Crystal record: Cs2Li4Fe2O5 (P21/c)

The starting structure is that of K2Na4Co2O5 (P21/c), with Co replaced by Fe, K replaced by Cs, and Na replaced by Li.

VASP relaxed the atoms and the lattice in PBE+U, with PBE PAW potentials (Li_sv, O, Fe_pv, Cs_sv), a 520 eV cutoff, Gaussian smearing of 0.05 eV, U = 5.3 eV on Fe d and 4×4×3 k-points along the computed cell's own vectors. r2SCAN was run once at that geometry, with no U, from the same starting spins. The spins are collinear and spin–orbit coupling is left out, so no moment has an orbital part. An atom's moment is the part within a sphere round it, so the atoms' moments needn't add up to the cell's. In a test, such moments on V to Ni lay typically 0.2 to 0.4 μB from measured ordered moments. In a test, a search of spin orders like the one below ended with antiparallel spins for three in four known antiferromagnets, and with parallel ones for seven in eight ferromagnets.

Computing times, on virtual CPUs of a shared Intel Xeon server
Method | k-points | Work | Runs | Total CPU time
PBE+U (VASP) | 4×4×3 | 1 cell of 26 atoms, relaxed | 7 | 7 h
r2SCAN (VASP) | 4×4×3 | 1 cell of 26 atoms, fixed geometry | 1 | 1.9 h
A total includes any relaxation, mostly from another method's geometry, and further runs for band edges, spin states, other properties or references, whose cells and meshes can differ.

The atoms moved far, or the cell changed much in shape, as it relaxed. So its bonds may not be those of the starting structure. The PBE+U formation energy is against the pure elements, each relaxed by the same method but with no U on Fe. It includes the fitted corrections of Wang et al. (2021) that the Materials Project uses: −0.687 eV for each O and −2.256 eV for each Fe. In a test on known compounds, such values lay typically 0.05 eV per atom from measured enthalpies, and over 0.18 in one case of ten. It doesn't show whether the crystal is stable against other compounds.

Net spin moment of the 26-atom cell: PBE+U gives 0.00 μB, r2SCAN gives 0.00 μB
Formation energy: PBE+U gives −1.690 eV/atom
Volume: PBE+U gives 17.51 Å³ per atom

In PBE+U the state given has antiparallel spins that cancel, and a gap at the computed k-points. Its spins started with sizes of 5 μB on Fe. The crystal was first relaxed from a start with parallel spins, and two other patterns of signs were then tried at that geometry. The lower lay 26 meV per atom of Fe below the first state, so it was relaxed in its turn and is the one given. The first had parallel spins, with a net moment of 16.00 μB for this cell. An order that wasn't tried may lie lower. The relaxation kept the symmetry of the atoms and their starting spins. Any distortions of under 0.02 Å were then averaged out.

The crystal is monoclinic (P21/c). Its 26-atom cell in JSON:
{"lattice_angstrom": [[7.2344, 0.0, 0.3467], [0.0, 6.6445, 0.0], [-6.661, 0.0, 9.1491]], "species": ["Li", "Li", "Li", "Li", "Li", "Li", "Li", "Li", "O", "O", "O", "O", "O", "O", "O", "O", "O", "O", "Fe", "Fe", "Fe", "Fe", "Cs", "Cs", "Cs", "Cs"], "fractional": [[0.2222, 0.6028, 0.6972], [0.2222, 0.8972, 0.1972], [0.7778, 0.3972, 0.3028], [0.7778, 0.1028, 0.8028], [0.5943, 0.0756, 0.2272], [0.5943, 0.4244, 0.7272], [0.4057, 0.9244, 0.7728], [0.4057, 0.5756, 0.2728], [0.5509, 0.3074, 0.3268], [0.2186, 0.7159, 0.3191], [0.5509, 0.1926, 0.8268], [0.2186, 0.7841, 0.8191], [0.4491, 0.6926, 0.6732], [0.7814, 0.2841, 0.6809], [0.4491, 0.8074, 0.1732], [0.7814, 0.2159, 0.1809], [0.0, 0.5, 0.5], [0.0, 0.0, 0.0], [0.7832, 0.3502, 0.5211], [0.2168, 0.6498, 0.4789], [0.7832, 0.1498, 0.0211], [0.2168, 0.8502, 0.9789], [0.7544, 0.8357, 0.5684], [0.7544, 0.6643, 0.0684], [0.2456, 0.1643, 0.4316], [0.2456, 0.3357, 0.9316]]}

Spin moments in μB, in the same order of atoms:
PBE+U: 0.00 0.00 0.00 0.00 0.00 0.00 0.00 0.00 0.08 −0.06 0.08 −0.06 −0.08 0.06 −0.08 0.06 0.00 0.00 3.64 −3.64 3.64 −3.64 0.00 0.00 0.00 0.00
r2SCAN: 0.00 0.00 0.00 0.00 0.00 0.00 0.00 0.00 0.15 −0.13 0.15 −0.13 −0.15 0.13 −0.15 0.13 0.00 0.00 3.46 −3.46 3.46 −3.46 −0.01 −0.01 0.01 0.01